Hf6In2N (P-3m1)

The starting structure is a calculated one from the Alexandria database (agm003491754).

VASP relaxed the cell in r2SCAN, with PBE PAW potentials (N, In_d, Hf_pv), a 520 eV cutoff, Gaussian smearing of 0.1 eV. That geometry also served for the hybrid HSE06 (our DFT code). A copy was also relaxed with PBEsol (VASP) and the machine-learned potential PET-OMAD-S.

Computing times, on virtual CPUs of a shared Intel Xeon server
Method | k-points | One run
r2SCAN (VASP) | 6×6×7 | not given
PBEsol (VASP) | 6×6×7 | not given
r2SCAN+D3(BJ) (our DFT code) | 6×6×7 | 3.1 min on 1 CPU
mBEEF (VASP) | 6×6×7 | not given
HSE06 (our DFT code) | 6×6×7 | 3.9 min on 8 CPUs
PET-OMAD-S | n/a | under 1 s on 1 CPU
One run is the wall time to compute the 9-atom cell from scratch, at fixed geometry with those k-points, plus any analysis of its bands, orbitals and charges, which differs between methods.

Optical values are for the mean permittivity over polarisations, from direct transitions, broadened by 0.1 eV or more, and lack excitons, local fields and phonons. They have a k-mesh of their own (8×8×10), which can leave them a few per cent off. Free electrons have Gaussian fillings of 0.2 eV here, and an assumed damping of 0.1 eV. In tests on known metals, the reflectance of orange or red light was typically 5 points off, but up to 30 in coloured ones such as copper and gold. In tests on known crystals, the index and extinction at 193 nm were typically 0.1 off, and at times 0.6. HSE06 tends to make a metal's bands too wide and its moments too large, so a GGA is often nearer to measurement. The density of states is a broadened average over interpolated bands, and can be 20% or more from the value at the Fermi level itself.

The crystal is trigonal (P-3m1). Its primitive cell in POSCAR format:
Hf6In2N
1.0
6.276 0 0
-3.138 5.4351 0
0 0 5.1215
N In Hf
1 2 6
Direct
0 0 0
0.3333 0.6667 0.7543
0.6667 0.3333 0.2457
0.1662 0.8338 0.2553
0.8338 0.1662 0.7447
0.1662 0.3323 0.2553
0.8338 0.6677 0.7447
0.6677 0.8338 0.2553
0.3323 0.1662 0.7447

Property | Method and value
Formation energy (eV/atom) | r2SCAN gives −0.597, PBEsol gives −0.585, PET-OMAD-S gives −0.584
Volume per atom (Å³) | r2SCAN gives 19.41, PBEsol gives 18.96, PET-OMAD-S gives 19.00
Reflectance at 589 nm (%) | r2SCAN gives 49.3, PBEsol gives 52.3
Refractive index at 589 nm | r2SCAN gives 3.00, PBEsol gives 3.08
Extinction coefficient at 193 nm | r2SCAN gives 1.95, PBEsol gives 1.95
Bulk modulus (GPa) | PET-OMAD-S gives 117
Density of states within 0.4 eV of E_F (states/eV per atom) | r2SCAN gives 0.77, HSE06 gives 0.61, PBEsol gives 0.86

It has no band gap in r2SCAN, and the states at the Fermi level are mainly Hf d. It has none in HSE06 either.

At 0 K, PBEsol in our DFT code finds no imaginary vibration at the zone centre.